Relaxed structures: ZrAuAl

A uniaxial stress strained ZrAuAl along [11-20]. Positive strain is tensile. The atoms and the rest of the lattice relaxed, so that the only stress is the imposed one.

ZrAuAl (P63/mmc), relaxed in PBEsol (our DFT code):
{"group": "P6_3/mmc", "cell": {"a": 4.484, "c": 6.162}, "sites": [["Al", "2d", "1/3", "2/3", 0.75], ["Au", "2c", "1/3", "2/3", 0.25], ["Zr", "2a", 0, 0, 0]]}

ZrAuAl (P63/mmc), relaxed in BEEF-vdW (VASP):
{"group": "P6_3/mmc", "cell": {"a": 4.553, "c": 6.245}, "sites": [["Al", "2d", "1/3", "2/3", 0.75], ["Au", "2c", "1/3", "2/3", 0.25], ["Zr", "2a", 0, 0, 0]]}

ZrAuAl (P63/mmc), relaxed in HSE06 (our DFT code):
{"group": "P6_3/mmc", "cell": {"a": 4.414, "c": 6.534}, "sites": [["Al", "2d", "1/3", "2/3", 0.75], ["Au", "2c", "1/3", "2/3", 0.25], ["Zr", "2a", 0, 0, 0]]}

ZrAuAl (P63/mmc), relaxed in HSEsol (our DFT code):
{"group": "P6_3/mmc", "cell": {"a": 4.384, "c": 6.484}, "sites": [["Al", "2d", "1/3", "2/3", 0.75], ["Au", "2c", "1/3", "2/3", 0.25], ["Zr", "2a", 0, 0, 0]]}

ZrAuAl (P63/mmc), -3% uniaxial strain along [11-20], relaxed in r2SCAN (our DFT code):
{"group": "Cmcm", "cell": {"a": 4.296, "b": 7.708, "c": 6.619}, "sites": [["Al", "4c", 0, 0.3329, 0.75], ["Au", "4c", 0, 0.3361, 0.25], ["Zr", "4a", 0, 0, 0]]}

ZrAuAl (P63/mmc), -3% uniaxial strain along [11-20], relaxed in PBEsol (our DFT code):
{"group": "Cmcm", "cell": {"a": 4.35, "b": 7.684, "c": 6.442}, "sites": [["Al", "4c", 0, 0.3332, 0.75], ["Au", "4c", 0, 0.3347, 0.25], ["Zr", "4a", 0, 0, 0]]}

ZrAuAl (P63/mmc), -3% uniaxial strain along [11-20], relaxed in BEEF-vdW (VASP):
{"group": "Cmcm", "cell": {"a": 4.418, "b": 7.843, "c": 6.467}, "sites": [["Al", "4c", 0, 0.3337, 0.75], ["Au", "4c", 0, 0.3342, 0.25], ["Zr", "4a", 0, 0, 0]]}

ZrAuAl (P63/mmc), -3% uniaxial strain along [11-20], relaxed in HSE06 (our DFT code):
{"group": "Cmcm", "cell": {"a": 4.281, "b": 7.7, "c": 6.618}, "sites": [["Al", "4c", 0, 0.3332, 0.75], ["Au", "4c", 0, 0.3361, 0.25], ["Zr", "4a", 0, 0, 0]]}

ZrAuAl (P63/mmc), -3% uniaxial strain along [11-20], relaxed in HSEsol (our DFT code):
{"group": "Cmcm", "cell": {"a": 4.254, "b": 7.653, "c": 6.56}, "sites": [["Al", "4c", 0, 0.3331, 0.75], ["Au", "4c", 0, 0.3362, 0.25], ["Zr", "4a", 0, 0, 0]]}

ZrAuAl (P63/mmc), -1.5% uniaxial strain along [11-20], relaxed in r2SCAN (our DFT code):
{"group": "Cmcm", "cell": {"a": 4.362, "b": 7.685, "c": 6.565}, "sites": [["Al", "4c", 0, 0.3331, 0.75], ["Au", "4c", 0, 0.3346, 0.25], ["Zr", "4a", 0, 0, 0]]}

ZrAuAl (P63/mmc), -1.5% uniaxial strain along [11-20], relaxed in PBEsol (our DFT code):
{"group": "Cmcm", "cell": {"a": 4.417, "b": 7.698, "c": 6.34}, "sites": [["Al", "4c", 0, 0.3333, 0.75], ["Au", "4c", 0, 0.3337, 0.25], ["Zr", "4a", 0, 0, 0]]}

ZrAuAl (P63/mmc), -1.5% uniaxial strain along [11-20], relaxed in BEEF-vdW (VASP):
{"group": "Cmcm", "cell": {"a": 4.486, "b": 7.875, "c": 6.339}, "sites": [["Al", "4c", 0, 0.3335, 0.75], ["Au", "4c", 0, 0.3336, 0.25], ["Zr", "4a", 0, 0, 0]]}

ZrAuAl (P63/mmc), -1.5% uniaxial strain along [11-20], relaxed in HSE06 (our DFT code):
{"group": "Cmcm", "cell": {"a": 4.347, "b": 7.669, "c": 6.577}, "sites": [["Al", "4c", 0, 0.3332, 0.75], ["Au", "4c", 0, 0.3347, 0.25], ["Zr", "4a", 0, 0, 0]]}

ZrAuAl (P63/mmc), -1.5% uniaxial strain along [11-20], relaxed in HSEsol (our DFT code):
{"group": "Cmcm", "cell": {"a": 4.32, "b": 7.622, "c": 6.52}, "sites": [["Al", "4c", 0, 0.3332, 0.75], ["Au", "4c", 0, 0.3347, 0.25], ["Zr", "4a", 0, 0, 0]]}

ZrAuAl (P63/mmc), +1.5% uniaxial strain along [11-20], relaxed in r2SCAN (our DFT code):
{"group": "Cmcm", "cell": {"a": 4.495, "b": 7.667, "c": 6.435}, "sites": [["Al", "4c", 0, 0.3335, 0.75], ["Au", "4c", 0, 0.3324, 0.25], ["Zr", "4a", 0, 0, 0]]}

ZrAuAl (P63/mmc), +1.5% uniaxial strain along [11-20], relaxed in PBEsol (our DFT code):
{"group": "Cmcm", "cell": {"a": 4.552, "b": 7.754, "c": 6.105}, "sites": [["Al", "4c", 0, 0.3334, 0.75], ["Au", "4c", 0, 0.3329, 0.25], ["Zr", "4a", 0, 0, 0]]}

ZrAuAl (P63/mmc), +1.5% uniaxial strain along [11-20], relaxed in BEEF-vdW (VASP):
{"group": "Cmcm", "cell": {"a": 4.622, "b": 7.873, "c": 6.191}, "sites": [["Al", "4c", 0, 0.3332, 0.75], ["Au", "4c", 0, 0.3331, 0.25], ["Zr", "4a", 0, 0, 0]]}

ZrAuAl (P63/mmc), +1.5% uniaxial strain along [11-20], relaxed in HSE06 (our DFT code):
{"group": "Cmcm", "cell": {"a": 4.48, "b": 7.638, "c": 6.476}, "sites": [["Al", "4c", 0, 0.3337, 0.75], ["Au", "4c", 0, 0.3322, 0.25], ["Zr", "4a", 0, 0, 0]]}

ZrAuAl (P63/mmc), +1.5% uniaxial strain along [11-20], relaxed in HSEsol (our DFT code):
{"group": "Cmcm", "cell": {"a": 4.451, "b": 7.588, "c": 6.42}, "sites": [["Al", "4c", 0, 0.3337, 0.75], ["Au", "4c", 0, 0.3322, 0.25], ["Zr", "4a", 0, 0, 0]]}

ZrAuAl (P63/mmc), +3% uniaxial strain along [11-20], relaxed in r2SCAN (our DFT code):
{"group": "Cmcm", "cell": {"a": 4.561, "b": 7.724, "c": 6.287}, "sites": [["Al", "4c", 0, 0.3335, 0.75], ["Au", "4c", 0, 0.3324, 0.25], ["Zr", "4a", 0, 0, 0]]}

ZrAuAl (P63/mmc), +3% uniaxial strain along [11-20], relaxed in PBEsol (our DFT code):
{"group": "Cmcm", "cell": {"a": 4.619, "b": 7.736, "c": 6.061}, "sites": [["Al", "4c", 0, 0.3334, 0.75], ["Au", "4c", 0, 0.3325, 0.25], ["Zr", "4a", 0, 0, 0]]}

ZrAuAl (P63/mmc), +3% uniaxial strain along [11-20], relaxed in BEEF-vdW (VASP):
{"group": "Cmcm", "cell": {"a": 4.691, "b": 7.855, "c": 6.147}, "sites": [["Al", "4c", 0, 0.333, 0.75], ["Au", "4c", 0, 0.333, 0.25], ["Zr", "4a", 0, 0, 0]]}

ZrAuAl (P63/mmc), +3% uniaxial strain along [11-20], relaxed in HSE06 (our DFT code):
{"group": "Cmcm", "cell": {"a": 4.546, "b": 7.652, "c": 6.391}, "sites": [["Al", "4c", 0, 0.3344, 0.75], ["Au", "4c", 0, 0.3313, 0.25], ["Zr", "4a", 0, 0, 0]]}

ZrAuAl (P63/mmc), +3% uniaxial strain along [11-20], relaxed in HSEsol (our DFT code):
{"group": "Cmcm", "cell": {"a": 4.517, "b": 7.605, "c": 6.331}, "sites": [["Al", "4c", 0, 0.3343, 0.75], ["Au", "4c", 0, 0.3313, 0.25], ["Zr", "4a", 0, 0, 0]]}

ZrAuAl (P63/mmc), +3% uniaxial strain along [11-20], other dimensions held, relaxed in r2SCAN (our DFT code):
{"group": "Cmcm", "cell": {"a": 4.561, "b": 7.671, "c": 6.504}, "sites": [["Al", "4c", 0, 0.3337, 0.25], ["Au", "4c", 0, 0.3314, 0.75], ["Zr", "4a", 0, 0, 0]]}

ZrAuAl (P63/mmc), +3% uniaxial strain along [11-20], other dimensions held, relaxed in PBEsol (our DFT code):
{"group": "Cmcm", "cell": {"a": 4.619, "b": 7.767, "c": 6.161}, "sites": [["Al", "4c", 0, 0.3336, 0.75], ["Au", "4c", 0, 0.3324, 0.25], ["Zr", "4a", 0, 0, 0]]}

ZrAuAl (P63/mmc), +3% uniaxial strain along [11-20], other dimensions held, relaxed in BEEF-vdW (VASP):
{"group": "Cmcm", "cell": {"a": 4.691, "b": 7.888, "c": 6.243}, "sites": [["Al", "4c", 0, 0.3331, 0.25], ["Au", "4c", 0, 0.3329, 0.75], ["Zr", "4a", 0, 0, 0]]}

ZrAuAl (P63/mmc), +3% uniaxial strain along [11-20], other dimensions held, relaxed in HSE06 (our DFT code):
{"group": "Cmcm", "cell": {"a": 4.546, "b": 7.644, "c": 6.538}, "sites": [["Al", "4c", 0, 0.3341, 0.25], ["Au", "4c", 0, 0.3312, 0.75], ["Zr", "4a", 0, 0, 0]]}

ZrAuAl (P63/mmc), +3% uniaxial strain along [11-20], other dimensions held, relaxed in HSEsol (our DFT code):
{"group": "Cmcm", "cell": {"a": 4.517, "b": 7.596, "c": 6.478}, "sites": [["Al", "4c", 0, 0.3341, 0.75], ["Au", "4c", 0, 0.3311, 0.25], ["Zr", "4a", 0, 0, 0]]}
